Relaxed structures: Ga4AsSb3

A uniaxial stress strained Ga4AsSb3 along [010]. Positive strain is tensile. Indices refer to the conventional cell of the ordered crystal (Amm2). On the cubic axes of the simpler crystal in which As and Sb aren't told apart, [010] is of the type <110>. The atoms and the rest of the lattice relaxed, so that the only stress is the imposed one.

Ga4AsSb3 (Amm2), -1% uniaxial strain along [010], relaxed in PBE:
{"group": "Amm2", "cell": {"a": 4.321, "b": 8.549, "c": 12.24}, "sites": [["As", "2a", 0, 0, 0.6248], ["Ga", "2b", 0.5, 0, 0.0003], ["Ga", "2b", 0.5, 0, 0.5088], ["Ga", "4d", 0, 0.2397, 0.746], ["Sb", "2a", 0, 0, 0.1251], ["Sb", "4e", 0.5, 0.2498, 0.8745]]}

Ga4AsSb3 (Amm2), -0.5% uniaxial strain along [010], relaxed in PBE:
{"group": "Amm2", "cell": {"a": 4.319, "b": 8.592, "c": 12.216}, "sites": [["As", "2a", 0, 0, 0.6249], ["Ga", "2b", 0.5, 0, 0], ["Ga", "2b", 0.5, 0, 0.5086], ["Ga", "4d", 0, 0.2397, 0.7458], ["Sb", "2a", 0, 0, 0.1255], ["Sb", "4e", 0.5, 0.2497, 0.8747]]}

Ga4AsSb3 (Amm2), +0.5% uniaxial strain along [010], relaxed in PBE:
{"group": "Amm2", "cell": {"a": 4.318, "b": 8.679, "c": 12.163}, "sites": [["As", "2a", 0, 0, 0.6251], ["Ga", "2b", 0.5, 0, 0.5081], ["Ga", "2b", 0.5, 0, 0.9998], ["Ga", "4d", 0, 0.2396, 0.7454], ["Sb", "2a", 0, 0, 0.126], ["Sb", "4e", 0.5, 0.2494, 0.8751]]}

Ga4AsSb3 (Amm2), +1% uniaxial strain along [010], relaxed in PBE:
{"group": "Amm2", "cell": {"a": 4.318, "b": 8.722, "c": 12.136}, "sites": [["As", "2a", 0, 0, 0.6251], ["Ga", "2b", 0.5, 0, 0.5079], ["Ga", "2b", 0.5, 0, 0.9997], ["Ga", "4d", 0, 0.2395, 0.7453], ["Sb", "2a", 0, 0, 0.1263], ["Sb", "4e", 0.5, 0.2493, 0.8752]]}

Ga4AsSb3 (Amm2), +1% uniaxial strain along [010], other dimensions held, relaxed in PBE:
{"group": "Amm2", "cell": {"a": 4.318, "b": 8.722, "c": 12.19}, "sites": [["As", "2a", 0, 0, 0.6252], ["Ga", "2b", 0.5, 0, 0.5079], ["Ga", "2b", 0.5, 0, 0.9996], ["Ga", "4d", 0, 0.2396, 0.7453], ["Sb", "2a", 0, 0, 0.1262], ["Sb", "4e", 0.5, 0.2493, 0.8753]]}
